Computed properties of BaTaInSi2 (Cmmm)

BaTaInSi2 was built from BaHfInGe2 (Cmmm; itself made from Ce2InGe2 by substitution) by replacing Ge by Si, then replacing Hf by Ta.

How was it computed?
VASP relaxed the cell in PBE, with PBE PAW potentials (Si, In_d, Ba_sv, Ta_pv), a 450 eV cutoff, Gaussian smearing of 0.1 eV. A copy was also relaxed with the machine-learned potential PET-OMat-S.

Computing times, on virtual CPUs of a shared server
Method | k-points | One run
PBE (VASP) | 4×4×9 | 4.6 min on 1 CPU
revTPSS (VASP) | 4×4×9 | 7.5 min on 2 CPUs
PET-OMat-S | n/a | under 1 s on 1 CPU
One run is the wall time to compute the 10-atom cell from scratch, at fixed geometry with those k-points, plus any analysis of its bands, orbitals and charges, which differs between methods.

A machine-learned potential finds that this structure, once disturbed, distorts and gains at least 85 meV per atom. The density of states is a broadened average over interpolated bands, and can be 20% or more from the value at the Fermi level itself.

What does the calculation predict?
Property | Method and value
Formation energy (eV/atom) | PBE gives −0.032, PET-OMat-S gives −0.025
Volume per atom (Å³) | PBE gives 23.53, PET-OMat-S gives 23.55
Density of states at E_F (states/eV per atom) | PBE gives 0.71

It has no band gap in PBE.

What is known of its stability?
At 0 K, PET-OMat-S finds it unstable, with imaginary vibration at the zone centre (down to 39i cm⁻¹).

Where are the atoms?
The crystal is orthorhombic (Cmmm). Its primitive cell in POSCAR format:
BaTaInSi2
1.0
5.668 -5.5811 0
5.668 5.5811 0
0 0 3.7197
Si In Ba Ta
4 2 2 2
Direct
0.1965 0.1965 0
0.8035 0.8035 0
0.6074 0.3926 0
0.3926 0.6074 0
0 0.5 0
0.5 0 0
0.1536 0.8464 0.5
0.8464 0.1536 0.5
0.3632 0.3632 0.5
0.6368 0.6368 0.5